Orthorhombic Hf5Zr3N8O4 from first principles

This crystal was derived from Hf2N2O (C2/m) by replacing 37.5% of the Hf by Zr in an ordered pattern.

HSE06: hybrid DFT (our DFT code), gave the structure
r2SCAN: meta-GGA DFT (our DFT code), relaxed for itself
MACE-MPA-0+D3(BJ): machine-learned potential, relaxed for itself
MS-B86bl: meta-GGA DFT (VASP), at the HSE06 geometry

Computing times, on virtual CPUs of a shared AMD EPYC server
Method | k-points | One run
HSE06 (our DFT code) | 4×4×4 | 1.7 min on 6 CPUs
r2SCAN (our DFT code) | 4×4×4 | 2.6 min on 1 CPU
r2SCAN (our DFT code, second run) | 4×4×4 | 95 s on 1 CPU
MS-B86bl (VASP) | 4×4×4 | not given
MACE-MPA-0+D3(BJ) | n/a | under 1 s on 1 CPU
One run is the wall time to compute the 20-atom cell from scratch, at fixed geometry with those k-points, plus any analysis of its bands, orbitals and charges, which differs between methods.

MS-B86bl is a meta-GGA “made simple”, meant for molecules on metals. MS-B86bl typically makes a semiconductor's gap 0.8 eV too narrow.

The crystal is orthorhombic, Imm2 (No. 44), with a = 5.646 Å, b = 11.292 Å, c = 10.929 Å. Its sites are N 8e (0.250, 0.1248, 0.2500), 8e (0.250, 0.3751, 0.2486); O 4d (0, 0.2489, 0.0011), 2b (1/2, 0, 0.0011), 2a (0, 0, 0.4994); Zr 4d (0, 0.2499, 0.8226), 2b (0, 1/2, 0.3223); Hf 2a (0, 0, 0.3213), 4d (0, 0.2499, 0.1788), 2a (0, 0, 0.6774), 2b (1/2, 0, 0.1791). Hf has 4 N at 2.14 and 1 O at 1.94 to 1.95 Å; Zr has 4 N at 2.15 and 1 O at 1.95 Å.

At 0 K, PBEsol in our DFT code finds no imaginary vibration at the zone centre.

Property | Method and value
Band gap (eV) | HSE06 gives 2.89, r2SCAN gives 2.21, MS-B86bl gives 1.99
Formation energy (eV/atom) | HSE06 gives −2.289, r2SCAN gives −2.399, MACE-MPA-0+D3(BJ) gives −2.235
Volume per atom (Å³) | HSE06 gives 17.42, r2SCAN gives 17.48, MACE-MPA-0+D3(BJ) gives 17.48
Bulk modulus (GPa) | MACE-MPA-0+D3(BJ) gives 132
Shear modulus (GPa) | MACE-MPA-0+D3(BJ) gives 30
Debye temperature from elasticity (K) | MACE-MPA-0+D3(BJ) gives 282

In HSE06 the gap is direct in this ordered cell.